Relaxed structures: BiAlO3

Superlattices of BiAlO3 and GaAlO3 were built with (0001) interfaces. Each has n planes of Bi and then n of Ga, and n was varied. Each stands free: its atoms and lattice relaxed, so the two kinds of layer share one in-plane lattice. The two pure crystals are given unstrained, in the same structure.

BiAlO3 (R3c), relaxed in HSE06 (VASP):
{"group": "R3c", "cell": {"a": 5.365, "c": 13.361}, "sites": [["Al", "6a", 0, 0, 0.2217], ["Bi", "6a", 0, 0, 0.4988], ["O", "18b", 0.1371, 0.345, 0.292]]}

GaBiAl2O6 (R3), 1 + 1 superlattice, relaxed in PBEsol (VASP):
{"group": "R3", "cell": {"a": 5.141, "c": 13.361}, "sites": [["Al", "3a", 0, 0, 0.2221], ["Al", "3a", 0, 0, 0.7173], ["Bi", "3a", 0, 0, 0.4863], ["Ga", "3a", 0, 0, 0.0138], ["O", "9b", 0.039, 0.3388, 0.2947], ["O", "9b", 0.1107, 0.7613, 0.7897]]}

GaBiAl2O6 (R3), 1 + 1 superlattice, relaxed in r2SCAN (VASP):
{"group": "R3", "cell": {"a": 5.137, "c": 13.365}, "sites": [["Al", "3a", 0, 0, 0.2824], ["Al", "3a", 0, 0, 0.778], ["Bi", "3a", 0, 0, 0.513], ["Ga", "3a", 0, 0, 0.9858], ["O", "9b", 0.0051, 0.3724, 0.0388], ["O", "9b", 0.016, 0.5715, 0.5439]]}

GaBiAl2O6 (R3), 2 + 2 superlattice, relaxed in HSE06 (VASP):
{"group": "R3", "cell": {"a": 5.123, "c": 26.545}, "sites": [["Al", "3a", 0, 0, 0.1125], ["Al", "3a", 0, 0, 0.3603], ["Al", "3a", 0, 0, 0.6079], ["Al", "3a", 0, 0, 0.8599], ["Bi", "3a", 0, 0, 0.745], ["Bi", "3a", 0, 0, 0.9953], ["Ga", "3a", 0, 0, 0.2559], ["Ga", "3a", 0, 0, 0.5048], ["O", "9b", 0.0115, 0.5568, 0.9785], ["O", "9b", 0.0135, 0.4516, 0.7299], ["O", "9b", 0.0146, 0.3731, 0.2279], ["O", "9b", 0.0171, 0.6459, 0.4808]]}

GaBiAl2O6 (R3), 2 + 2 superlattice, relaxed in PBEsol (VASP):
{"group": "R3", "cell": {"a": 5.137, "c": 26.535}, "sites": [["Al", "3a", 0, 0, 0.1126], ["Al", "3a", 0, 0, 0.3605], ["Al", "3a", 0, 0, 0.6076], ["Al", "3a", 0, 0, 0.8596], ["Bi", "3a", 0, 0, 0.7439], ["Bi", "3a", 0, 0, 0.9945], ["Ga", "3a", 0, 0, 0.2555], ["Ga", "3a", 0, 0, 0.504], ["O", "9b", 0.011, 0.5567, 0.9788], ["O", "9b", 0.0133, 0.4513, 0.7303], ["O", "9b", 0.0143, 0.3734, 0.2281], ["O", "9b", 0.017, 0.6451, 0.481]]}

GaBiAl2O6 (R3), 2 + 2 superlattice, relaxed in r2SCAN (VASP):
{"group": "R3", "cell": {"a": 5.133, "c": 26.557}, "sites": [["Al", "3a", 0, 0, 0.1403], ["Al", "3a", 0, 0, 0.3922], ["Al", "3a", 0, 0, 0.6396], ["Al", "3a", 0, 0, 0.8875], ["Bi", "3a", 0, 0, 0.0052], ["Bi", "3a", 0, 0, 0.2555], ["Ga", "3a", 0, 0, 0.4953], ["Ga", "3a", 0, 0, 0.7443], ["O", "9b", 0.0386, 0.689, 0.8524], ["O", "9b", 0.0408, 0.3478, 0.1054], ["O", "9b", 0.1188, 0.3461, 0.6033], ["O", "9b", 0.1219, 0.7772, 0.3548]]}

GaAlO3 (R3c), relaxed in HSE06 (VASP):
{"group": "R3c", "cell": {"a": 4.873, "c": 13.186}, "sites": [["Al", "6a", 0, 0, 0.2199], ["Ga", "6a", 0, 0, 0.011], ["O", "18b", 0.038, 0.3532, 0.2885]]}
